Relaxed structures: CrFeCoSi

One point defect at a time was put into CrFeCoSi: Cr vacancy; Co vacancy. The perfect cell has 32 atoms. Its lattice was held, and the atoms relaxed.

CrFeCoSi (F-43m), spin-polarized, relaxed in PBE (GPAW) (doubtful):
{"group": "F-43m", "cell": {"a": 5.657}, "sites": [["Co", "4c", 0.25, 0.25, 0.25], ["Cr", "4d", 0.25, 0.25, 0.75], ["Fe", "4a", 0, 0, 0], ["Si", "4b", 0, 0, 0.5]]}

A neutral Cr vacancy in CrFeCoSi (F-43m), 32-atom cell, spin-polarized, relaxed in PBE (GPAW) (doubtful):
{"group": "F-43m", "cell": {"a": 11.313}, "sites": [["Co", "4a", 0, 0, 0], ["Co", "4b", 0, 0, 0.5], ["Co", "24g", 0.0012, 0.25, 0.25], ["Cr", "4c", 0.25, 0.25, 0.25], ["Cr", "24f", 0, 0, 0.248], ["Fe", "16e", 0.1241, 0.1241, 0.1241], ["Fe", "16e", 0.1277, 0.1277, 0.6277], ["Si", "16e", 0.1252, 0.1252, 0.3748], ["Si", "16e", 0.1321, 0.1321, 0.8679]]}

A neutral Co vacancy in CrFeCoSi (F-43m), 32-atom cell, spin-polarized, relaxed in PBE (GPAW) (doubtful):
{"group": "F-43m", "cell": {"a": 11.313}, "sites": [["Co", "4b", 0, 0, 0.5], ["Co", "24g", 0.0004, 0.25, 0.25], ["Cr", "4c", 0.25, 0.25, 0.25], ["Cr", "4d", 0.25, 0.25, 0.75], ["Cr", "24f", 0, 0, 0.2521], ["Fe", "16e", 0.1179, 0.1179, 0.1179], ["Fe", "16e", 0.1253, 0.1253, 0.6253], ["Si", "16e", 0.1218, 0.1218, 0.8782], ["Si", "16e", 0.1272, 0.1272, 0.3728]]}
